Relaxed structures: CdZn6O7

One point defect at a time was put into CdZn6O7: O vacancy (site 2 of 4); O vacancy (site 3 of 4); H interstitial. The perfect cell has 28 atoms. Its lattice was held, and the atoms relaxed.

CdZn6O7 (C2), relaxed in r2SCAN:
{"group": "C2", "cell": {"a": 10.307, "b": 4.633, "c": 7.311, "beta": 98.24}, "sites": [["Cd", "2a", 0, 0.7154, 0], ["O", "2b", 0, 0.9541, 0.5], ["O", "4c", 0.074, 0.4429, 0.2349], ["O", "4c", 0.1547, 0.9917, 0.9213], ["O", "4c", 0.2169, 0.4639, 0.6427], ["Zn", "4c", 0.0744, 0.2131, 0.7042], ["Zn", "4c", 0.1445, 0.7129, 0.4328], ["Zn", "4c", 0.2145, 0.2156, 0.1472]]}

CdZn6O7 (C2), relaxed in r2SCAN+D4:
{"group": "C2", "cell": {"a": 10.276, "b": 4.62, "c": 7.29, "beta": 98.24}, "sites": [["Cd", "2b", 0, 0.7155, 0.5], ["O", "2a", 0, 0.9538, 0], ["O", "4c", 0.0739, 0.4428, 0.735], ["O", "4c", 0.1547, 0.9919, 0.4212], ["O", "4c", 0.217, 0.464, 0.1428], ["Zn", "4c", 0.0744, 0.2131, 0.204], ["Zn", "4c", 0.1446, 0.713, 0.9328], ["Zn", "4c", 0.2145, 0.2156, 0.6471]]}

A neutral O vacancy (site 2 of 4) in CdZn6O7 (C2), 28-atom cell, relaxed in r2SCAN:
27
Lattice="5.1537 -2.3163 -0.0061 4.1145 2.3163 7.2312 -5.1537 -6.949 0.0061" pbc="T T T"
Cd -0.005 -1.355 0.039
O -1.65 -4.653 0.591
O 3.468 -2.361 0.579
Zn -3.118 -5.908 1.058
Zn 2.063 -3.669 1.084
O 0.5 -7.157 1.725
O 0.497 -2.631 1.749
Zn 4.069 -1.308 2.14
Zn -1.049 -3.769 2.282
O 2.543 -4.858 2.6
O 2.545 -0.12 2.594
Zn 0.896 -5.855 3.178
Zn 1.054 -1.325 3.151
O 4.63 -2.527 3.61
Zn -1.959 -5.836 4.045
Zn 3.083 -3.67 4.097
O 1.587 -7.083 4.607
O 1.553 -2.525 4.659
Zn 0.003 -3.772 4.971
Zn 5.209 -1.304 5.067
O 3.632 -4.948 5.512
O 3.602 -0.209 5.481
Zn 2.056 -5.954 6.174
Zn 2.074 -1.307 6.153
O 0.613 -4.671 6.649
O 5.798 -2.342 6.643
Cd 4.12 -3.641 7.193

A neutral O vacancy (site 2 of 4) in CdZn6O7 (C2), 28-atom cell, relaxed in PBEsol:
27
Lattice="5.1485 -2.3124 -0.0054 4.1112 2.3124 7.2223 -5.1485 -6.9373 0.0054" pbc="T T T"
Cd -0.004 -1.355 0.039
O -1.645 -4.648 0.591
O 3.468 -2.362 0.578
Zn -3.115 -5.898 1.055
Zn 2.062 -3.666 1.083
O 0.5 -7.14 1.721
O 0.498 -2.627 1.746
Zn 4.067 -1.304 2.135
Zn -1.044 -3.766 2.282
O 2.543 -4.852 2.598
O 2.545 -0.118 2.59
Zn 1.053 -1.321 3.146
Zn 0.893 -5.841 3.174
O 4.625 -2.521 3.606
Zn -1.955 -5.821 4.039
Zn 3.08 -3.663 4.093
O 1.585 -7.069 4.599
O 1.55 -2.522 4.653
Zn 0.002 -3.768 4.964
Zn 5.203 -1.299 5.063
O 3.629 -4.94 5.507
O 3.598 -0.204 5.475
Zn 2.073 -1.306 6.146
Zn 2.054 -5.946 6.168
O 0.61 -4.667 6.641
O 5.79 -2.341 6.635
Cd 4.116 -3.635 7.183

A neutral O vacancy (site 2 of 4) in CdZn6O7 (C2), 28-atom cell, relaxed in r2SCAN+D4:
27
Lattice="5.1379 -2.3099 -0.0063 4.1014 2.3099 7.2096 -5.1379 -6.9296 0.0063" pbc="T T T"
Cd -0.005 -1.355 0.042
O -1.644 -4.638 0.591
O 3.456 -2.355 0.579
Zn -3.111 -5.889 1.054
Zn 2.057 -3.662 1.083
O 0.497 -7.133 1.722
O 0.495 -2.627 1.749
Zn 4.055 -1.303 2.134
Zn -1.045 -3.766 2.283
O 2.534 -4.849 2.593
O 2.537 -0.116 2.586
Zn 1.053 -1.32 3.143
Zn 0.883 -5.831 3.171
O 4.615 -2.521 3.599
Zn -1.946 -5.811 4.031
Zn 3.073 -3.661 4.084
O 1.583 -7.06 4.59
O 1.547 -2.52 4.647
Zn 0.002 -3.77 4.949
Zn 5.195 -1.298 5.049
O 3.623 -4.939 5.493
O 3.592 -0.206 5.461
Zn 2.07 -1.304 6.134
Zn 2.049 -5.939 6.156
O 0.609 -4.658 6.629
O 5.782 -2.334 6.621
Cd 4.107 -3.631 7.167

A neutral O vacancy (site 3 of 4) in CdZn6O7 (C2), 28-atom cell, relaxed in r2SCAN:
27
Lattice="5.1537 -2.3163 -0.0061 4.1145 2.3163 7.2312 -5.1537 -6.949 0.0061" pbc="T T T"
Cd 0.015 -5.993 0.028
O -1.688 -4.716 0.605
O 3.456 -2.296 0.603
Zn 2.045 -3.609 1.072
Zn -3.048 -6.064 1.213
O 0.523 -7.28 1.721
O 0.515 -2.524 1.703
Zn -1.06 -3.64 2.153
Zn 3.933 -1.192 2.184
O 2.543 -4.798 2.579
Zn 1.055 -5.988 3.133
Zn 1.117 -1.228 3.085
O -0.528 -4.886 3.621
O 4.644 -2.487 3.569
Zn 3.047 0.849 3.938
Zn 3.094 -3.624 4.081
O 1.619 -7.169 4.631
O 1.564 -2.446 4.609
Zn 0.044 -3.649 5.091
Zn 5.198 -1.332 5.096
O 3.602 -4.886 5.516
O 3.583 -0.261 5.509
Zn 2.058 -5.953 6.145
Zn 2.055 -1.342 6.192
O 0.655 -4.655 6.699
O 5.787 -2.36 6.677
Cd 4.074 1.043 7.208

A neutral O vacancy (site 3 of 4) in CdZn6O7 (C2), 28-atom cell, relaxed in PBEsol:
27
Lattice="5.1485 -2.3124 -0.0054 4.1112 2.3124 7.2223 -5.1485 -6.9373 0.0054" pbc="T T T"
Cd 0.013 -5.984 0.03
O -1.685 -4.713 0.605
O 3.455 -2.294 0.603
Zn 2.043 -3.605 1.07
Zn -3.044 -6.059 1.213
O 0.524 -7.268 1.718
O 0.517 -2.516 1.698
Zn -1.056 -3.633 2.148
Zn 3.928 -1.188 2.181
O 2.543 -4.79 2.576
Zn 1.055 -5.977 3.128
Zn 1.122 -1.219 3.077
O -0.528 -4.877 3.616
O 4.641 -2.48 3.563
Zn 3.043 0.848 3.934
Zn 3.093 -3.615 4.077
O 1.616 -7.158 4.624
O 1.563 -2.44 4.6
Zn 0.044 -3.641 5.085
Zn 5.19 -1.33 5.092
O 3.598 -4.875 5.512
O 3.577 -0.258 5.505
Zn 2.058 -5.945 6.137
Zn 2.052 -1.342 6.187
O 0.653 -4.651 6.691
O 5.776 -2.36 6.671
Cd 4.071 1.042 7.2

A neutral O vacancy (site 3 of 4) in CdZn6O7 (C2), 28-atom cell, relaxed in r2SCAN+D4:
27
Lattice="5.1379 -2.3099 -0.0063 4.1014 2.3099 7.2096 -5.1379 -6.9296 0.0063" pbc="T T T"
Cd 0.017 -5.979 0.029
O -1.684 -4.706 0.607
O 3.442 -2.285 0.602
Zn 2.037 -3.598 1.069
Zn -3.037 -6.055 1.218
O 0.52 -7.265 1.719
O 0.513 -2.513 1.699
Zn -1.055 -3.628 2.148
Zn 3.913 -1.183 2.181
O 2.534 -4.784 2.57
Zn 1.053 -5.973 3.124
Zn 1.123 -1.214 3.07
O -0.528 -4.875 3.611
O 4.631 -2.479 3.555
Zn 3.035 0.84 3.921
Zn 3.086 -3.612 4.068
O 1.616 -7.152 4.617
O 1.56 -2.436 4.591
Zn 0.046 -3.638 5.073
Zn 5.182 -1.33 5.081
O 3.591 -4.872 5.498
O 3.571 -0.262 5.492
Zn 2.051 -5.936 6.125
Zn 2.049 -1.343 6.177
O 0.653 -4.64 6.68
O 5.769 -2.354 6.658
Cd 4.057 1.044 7.184

A neutral H interstitial in CdZn6O7 (C2), 28-atom cell, relaxed in r2SCAN:
29
Lattice="5.1537 -2.3163 -0.0061 4.1145 2.3163 7.2312 -5.1537 -6.949 0.0061" pbc="T T T"
O 3.559 -2.372 0.579
O -1.847 -4.523 0.664
H -2.54 -3.885 0.933
Zn -3.163 -6.097 1.126
Zn 2.153 -3.641 1.061
O 0.564 -7.191 1.699
O 0.623 -2.598 1.692
Zn 4.146 -1.349 2.147
Zn -0.877 -3.601 2.326
O 2.636 -4.856 2.567
O 2.619 -0.192 2.62
Zn 1.101 -1.346 3.128
Zn 1.119 -5.996 3.176
O 4.7 -2.557 3.612
O -0.422 -4.883 3.684
Zn -2.002 -5.97 4.12
Zn 3.141 -3.672 4.089
O 1.616 -2.538 4.622
O 1.638 -7.158 4.671
Zn 5.258 -1.369 5.095
Zn 0.09 -3.659 5.168
O 3.642 -4.905 5.539
O 3.677 -0.298 5.521
Zn 2.091 -1.274 5.997
Zn 2.125 -5.989 6.183
O 0.714 -4.707 6.688
O 5.834 -2.407 6.686
Cd 4.103 -3.634 7.23
Cd 4.165 0.958 7.221

A neutral H interstitial in CdZn6O7 (C2), 28-atom cell, relaxed in PBEsol:
29
Lattice="5.1485 -2.3124 -0.0054 4.1112 2.3124 7.2223 -5.1485 -6.9373 0.0054" pbc="T T T"
O 3.559 -2.37 0.575
O -1.852 -4.512 0.663
H -2.532 -3.847 0.962
Zn -3.154 -6.08 1.12
Zn 2.155 -3.637 1.055
O 0.559 -7.176 1.694
O 0.63 -2.591 1.684
Zn 4.14 -1.346 2.141
Zn -0.86 -3.602 2.321
O 2.638 -4.859 2.554
O 2.617 -0.189 2.615
Zn 1.1 -1.339 3.123
Zn 1.119 -5.989 3.171
O 4.692 -2.552 3.605
O -0.42 -4.879 3.684
Zn -2.002 -5.963 4.119
Zn 3.135 -3.668 4.077
O 1.612 -2.537 4.612
O 1.635 -7.148 4.666
Zn 5.25 -1.369 5.088
Zn 0.084 -3.651 5.163
O 3.633 -4.891 5.535
O 3.672 -0.298 5.521
Zn 2.091 -1.283 5.996
Zn 2.12 -5.979 6.175
O 0.708 -4.701 6.679
O 5.826 -2.406 6.676
Cd 4.109 -3.632 7.22
Cd 4.162 0.956 7.213

A neutral H interstitial in CdZn6O7 (C2), 28-atom cell, relaxed in r2SCAN+D4:
29
Lattice="5.1379 -2.3099 -0.0063 4.1014 2.3099 7.2096 -5.1379 -6.9296 0.0063" pbc="T T T"
Cd -0.021 -5.926 0.001
O 3.549 -2.365 0.578
O -1.845 -4.508 0.664
H -2.539 -3.87 0.931
Zn -3.155 -6.078 1.123
Zn 2.148 -3.632 1.057
O 0.561 -7.168 1.693
O 0.622 -2.592 1.685
Zn 4.133 -1.344 2.141
Zn -0.874 -3.594 2.318
O 2.628 -4.843 2.559
O 2.611 -0.19 2.612
Zn 1.098 -1.343 3.117
Zn 1.117 -5.979 3.167
O 4.687 -2.551 3.6
O -0.42 -4.871 3.675
Zn -1.995 -5.954 4.109
Zn 3.132 -3.662 4.076
O 1.612 -2.532 4.607
O 1.634 -7.139 4.658
Zn 5.244 -1.368 5.079
Zn 0.089 -3.648 5.153
O 3.632 -4.89 5.523
O 3.667 -0.3 5.504
Zn 2.084 -1.273 5.98
Zn 2.12 -5.972 6.164
O 0.714 -4.693 6.668
O 5.816 -2.402 6.667
Cd 4.153 0.955 7.198
